Relaxed structures: Si5C3

In Si5C3, one Si atom in 20 (next to 4 Si) was replaced by B, Mn or In. All runs used one cell of 32 atoms, in which the atoms and the lattice relaxed.

B substituting for Si (next to 4 Si) in Si5C3 (P-43m), 1 in 20, relaxed in r2SCAN (VASP):
{"group": "I-43m", "cell": {"a": 9.179}, "sites": [["B", "2a", 0, 0, 0], ["C", "24g", 0.0001, 0.2469, 0.7531], ["Si", "6b", 0, 0, 0.5], ["Si", "8c", 0.1208, 0.1208, 0.1208], ["Si", "24g", 0.1356, 0.3621, 0.3621]]}

B substituting for Si (next to 4 Si) in Si5C3 (P-43m), 1 in 20, relaxed in PBEsol (GPAW):
{"group": "I-43m", "cell": {"a": 9.185}, "sites": [["B", "2a", 0, 0, 0], ["C", "24g", 0.0001, 0.2467, 0.2467], ["Si", "6b", 0, 0, 0.5], ["Si", "8c", 0.1208, 0.1208, 0.1208], ["Si", "24g", 0.1359, 0.3617, 0.3617]]}

Mn substituting for Si (next to 4 Si) in Si5C3 (P-43m), 1 in 20, spin-polarized, relaxed in r2SCAN (VASP):
{"group": "I-43m", "cell": {"a": 9.272}, "sites": [["C", "24g", 0.0017, 0.2497, 0.7503], ["Mn", "2a", 0, 0, 0], ["Si", "6b", 0, 0, 0.5], ["Si", "8c", 0.1388, 0.1388, 0.1388], ["Si", "24g", 0.1363, 0.1363, 0.6363]]}

Mn substituting for Si (next to 4 Si) in Si5C3 (P-43m), 1 in 20, spin-polarized, relaxed in PBEsol (GPAW):
{"group": "I-43m", "cell": {"a": 9.271}, "sites": [["C", "24g", 0.0017, 0.2497, 0.7503], ["Mn", "2a", 0, 0, 0], ["Si", "6b", 0, 0, 0.5], ["Si", "8c", 0.1379, 0.1379, 0.1379], ["Si", "24g", 0.1366, 0.3633, 0.3633]]}

In substituting for Si (next to 4 Si) in Si5C3 (P-43m), 1 in 20, spin-polarized, relaxed in r2SCAN (VASP):
{"group": "I-43m", "cell": {"a": 9.337}, "sites": [["C", "24g", 0.0017, 0.2522, 0.7478], ["In", "2a", 0, 0, 0], ["Si", "6b", 0, 0, 0.5], ["Si", "8c", 0.1467, 0.1467, 0.1467], ["Si", "24g", 0.1355, 0.1355, 0.6358]]}

In substituting for Si (next to 4 Si) in Si5C3 (P-43m), 1 in 20, spin-polarized, relaxed in PBEsol (GPAW):
{"group": "I-43m", "cell": {"a": 9.338}, "sites": [["C", "24g", 0.0017, 0.2521, 0.7479], ["In", "2a", 0, 0, 0], ["Si", "6b", 0, 0, 0.5], ["Si", "8c", 0.1471, 0.1471, 0.1471], ["Si", "24g", 0.1358, 0.1358, 0.6362]]}
